Relaxed structures: GeSiO4

One point defect at a time was put into GeSiO4: Si vacancy; Ge vacancy; Si-on-Ge antisite. The perfect cell has 24 atoms. Its lattice was held, and the atoms relaxed.

A neutral Si vacancy in GeSiO4 (Cmmm), 24-atom cell, spin-polarized, relaxed in PBE (VASP):
{"group": "Immm", "cell": {"a": 6.126, "b": 6.202, "c": 11.203}, "sites": [["Ge", "4j", 0, 0.5, 0.1247], ["Ge", "4j", 0, 0.5, 0.3772], ["O", "4e", 0.2006, 0.5, 0.5], ["O", "4f", 0.2014, 0.5, 0], ["O", "8l", 0, 0.1836, 0.3771], ["O", "8l", 0, 0.1969, 0.1418], ["O", "8m", 0.2048, 0.5, 0.2515], ["Si", "2c", 0, 0, 0.5], ["Si", "4i", 0, 0, 0.2501]]}
